Relaxed structures: Ba2ZnF6

In Ba2ZnF6, every Ba atom was replaced by Ca, Cd or Ra. Each began in the structure of Ba2ZnF6, and the atoms and the lattice relaxed within its symmetry.

Ba2ZnF6 (P-3m1), relaxed in r2SCAN+D3(BJ)-ATM (our DFT code):
{"group": "P-3m1", "cell": {"a": 5.771, "c": 4.485}, "sites": [["Ba", "2d", "1/3", "2/3", 0.268], ["F", "6i", 0.1727, 0.3453, 0.7648], ["Zn", "1a", 0, 0, 0]]}

Ca2ZnF6 (P-3m1), relaxed in PBEsol (our DFT code):
{"group": "P-3m1", "cell": {"a": 5.706, "c": 3.706}, "sites": [["Ca", "2d", "1/3", "2/3", 0.2602], ["F", "6i", 0.1838, 0.3677, 0.7564], ["Zn", "1a", 0, 0, 0]]}

Ca2ZnF6 (P-3m1), relaxed in mBEEF (VASP):
{"group": "P-3m1", "cell": {"a": 5.77, "c": 3.782}, "sites": [["Ca", "2d", "1/3", "2/3", 0.262], ["F", "6i", 0.1829, 0.3659, 0.7579], ["Zn", "1a", 0, 0, 0]]}

Ca2ZnF6 (P-3m1), relaxed in HSE06 (VASP):
{"group": "P-3m1", "cell": {"a": 5.767, "c": 3.735}, "sites": [["Ca", "2d", "1/3", "2/3", 0.2616], ["F", "6i", 0.1835, 0.3671, 0.7575], ["Zn", "1a", 0, 0, 0]]}

Cd2ZnF6 (P-3m1), relaxed in r2SCAN (our DFT code):
{"group": "P-3m1", "cell": {"a": 5.789, "c": 3.549}, "sites": [["Cd", "2d", "1/3", "2/3", 0.2573], ["F", "6i", 0.1845, 0.3689, 0.7558], ["Zn", "1a", 0, 0, 0]]}

Cd2ZnF6 (P-3m1), relaxed in PBEsol (our DFT code):
{"group": "P-3m1", "cell": {"a": 5.813, "c": 3.525}, "sites": [["Cd", "2d", "1/3", "2/3", 0.2566], ["F", "6i", 0.1847, 0.3695, 0.7563], ["Zn", "1a", 0, 0, 0]]}

Cd2ZnF6 (P-3m1), relaxed in mBEEF (VASP):
{"group": "P-3m1", "cell": {"a": 5.87, "c": 3.603}, "sites": [["Cd", "2d", "1/3", "2/3", 0.2585], ["F", "6i", 0.1842, 0.3685, 0.7581], ["Zn", "1a", 0, 0, 0]]}

Cd2ZnF6 (P-3m1), relaxed in HSE06 (VASP):
{"group": "P-3m1", "cell": {"a": 5.875, "c": 3.55}, "sites": [["Cd", "2d", "1/3", "2/3", 0.2587], ["F", "6i", 0.1848, 0.3695, 0.7579], ["Zn", "1a", 0, 0, 0]]}

Ra2ZnF6 (P-3m1), relaxed in PBEsol (our DFT code):
{"group": "P-3m1", "cell": {"a": 5.852, "c": 4.611}, "sites": [["F", "6i", 0.1711, 0.3423, 0.7688], ["Ra", "2d", "1/3", "2/3", 0.2687], ["Zn", "1a", 0, 0, 0]]}

Ra2ZnF6 (P-3m1), relaxed in mBEEF (VASP):
{"group": "P-3m1", "cell": {"a": 5.962, "c": 4.663}, "sites": [["F", "6i", 0.1703, 0.3405, 0.7712], ["Ra", "2d", "1/3", "2/3", 0.2694], ["Zn", "1a", 0, 0, 0]]}

Ra2ZnF6 (P-3m1), relaxed in r2SCAN+D3(BJ)-ATM (our DFT code):
{"group": "P-3m1", "cell": {"a": 5.867, "c": 4.642}, "sites": [["F", "6i", 0.17, 0.34, 0.7693], ["Ra", "2d", "1/3", "2/3", 0.2697], ["Zn", "1a", 0, 0, 0]]}

Ra2ZnF6 (P-3m1), relaxed in HSE06 (VASP):
{"group": "P-3m1", "cell": {"a": 5.929, "c": 4.652}, "sites": [["F", "6i", 0.1705, 0.3411, 0.7706], ["Ra", "2d", "1/3", "2/3", 0.2698], ["Zn", "1a", 0, 0, 0]]}

Ra2ZnF6 (P-3m1), held on the lattice of Ba2ZnF6, relaxed in r2SCAN (our DFT code):
{"group": "P-3m1", "cell": {"a": 5.787, "c": 4.498}, "sites": [["F", "6i", 0.1703, 0.3406, 0.764], ["Ra", "2d", "1/3", "2/3", 0.2688], ["Zn", "1a", 0, 0, 0]]}

Ra2ZnF6 (P-3m1), held on the lattice of Ba2ZnF6, relaxed in PBEsol (our DFT code):
{"group": "P-3m1", "cell": {"a": 5.765, "c": 4.453}, "sites": [["F", "6i", 0.1714, 0.3429, 0.7629], ["Ra", "2d", "1/3", "2/3", 0.2673], ["Zn", "1a", 0, 0, 0]]}

Ra2ZnF6 (P-3m1), held on the lattice of Ba2ZnF6, relaxed in mBEEF (VASP):
{"group": "P-3m1", "cell": {"a": 5.856, "c": 4.551}, "sites": [["F", "6i", 0.1708, 0.3415, 0.766], ["Ra", "2d", "1/3", "2/3", 0.27], ["Zn", "1a", 0, 0, 0]]}

Ra2ZnF6 (P-3m1), held on the lattice of Ba2ZnF6, relaxed in HSE06 (VASP):
{"group": "P-3m1", "cell": {"a": 5.842, "c": 4.487}, "sites": [["F", "6i", 0.171, 0.342, 0.765], ["Ra", "2d", "1/3", "2/3", 0.2693], ["Zn", "1a", 0, 0, 0]]}
